CrPd3Cu3 (P63/m)

The starting structure is a calculated one from the Alexandria database (agm003543782).

Method
The geometry is from PBEsol (420 eV cutoff) under symmetry constraints. Single-point runs followed with the hybrid HSE06. Values from the machine-learned potential PET-OMat-S follow a separate relaxation.

Computing times, on virtual CPUs of a shared AMD EPYC server
Method | k-points | One run
PBEsol | 5×5×7 | 63 s on 1 CPU
r2SCAN | 5×5×7 | 57 s on 1 CPU
HSE06 | 5×5×7 | 51 s on 16 CPUs
PET-OMat-S | n/a | under 1 s on 1 CPU
PBEsol+DMFT (w2dynamics) | 8×6×6 | not given
One run is the wall time to compute the 14-atom cell from scratch, at fixed geometry with those k-points, plus any analysis of its bands, orbitals and charges, which differs between methods. DMFT's k-points and times are for primitive cells, which can have fewer atoms, and one run covers its bands and all the iterations of its loop.

HSE06 tends to make a metal's bands too wide and its moments too large, so a GGA is often nearer to measurement. The density of states is a broadened average over interpolated bands, and can be 20% or more from the value at the Fermi level itself. Bulk CrPd3Cu3 was computed with parallel spins. At its relaxed geometry under PBEsol, the lower of two antiparallel starts ends about 60 meV per magnetic atom lower, so the moment, gap and stability given are not the ground state's.

Properties
Property | PBEsol | HSE06 | PET-OMat-S
Formation energy (eV/atom) | 0.027 | n/a | −0.006
Spin moment per atom (μB) | 0.50 | 0.62 | n/a
Volume per atom (Å³) | 13.15 | n/a | 13.84
Bulk modulus (GPa) | 172 | n/a | 141
Density of states within 0.4 eV of E_F (states/eV per atom) | 0.83 | 0.37 | n/a
Shear modulus (GPa) | 55 | n/a | 37

It has no band gap in PBEsol, and the states at the Fermi level are mainly Cr d and Pd d. It has none in HSE06 either. Dynamical mean-field theory (PBEsol+DMFT in w2dynamics; U = 4.5 eV and J = 0.7 eV on Cr d; U = 5.1 eV and J = 0.7 eV on Pd d) describes the paramagnet at 600 K. Such results depend on U and J. The paramagnet is a metal whose carriers scatter off the localised d electrons of Cr, so no mass enhancement is given. It has unscreened d moments of up to 4.1 μB.

Stability
At 0 K, PBEsol finds no imaginary vibration at the zone centre. In PBEsol it is unstable against its elements.

Structure
data_CrPd3Cu3
_symmetry_space_group_name_H-M 'P63/m'
_symmetry_Int_Tables_number 176
_cell_length_a 6.952
_cell_length_b 6.952
_cell_length_c 4.398
_cell_angle_alpha 90
_cell_angle_beta 90
_cell_angle_gamma 120
loop_
_atom_site_label
_atom_site_fract_x
_atom_site_fract_y
_atom_site_fract_z
Cr1 0.6667 0.3333 0.25
Cu1 0.1027 0.6222 0.25
Pd1 0.2546 0.0533 0.25